Relaxed structures: Sr2ZrO4

In Sr2ZrO4, every Zr atom was replaced by Ti, Mo, Sn or Hf. Each began in the structure of Sr2ZrO4, and the atoms and the lattice relaxed within its symmetry.

Sr2SnO4 (I4/mmm), held on the lattice of Sr2ZrO4, relaxed in PBEsol (VASP):
{"group": "I4/mmm", "cell": {"a": 4.108, "c": 12.679}, "sites": [["O", "4c", 0, 0.5, 0], ["O", "4e", 0, 0, 0.1635], ["Sn", "2a", 0, 0, 0], ["Sr", "4e", 0, 0, 0.3542]]}
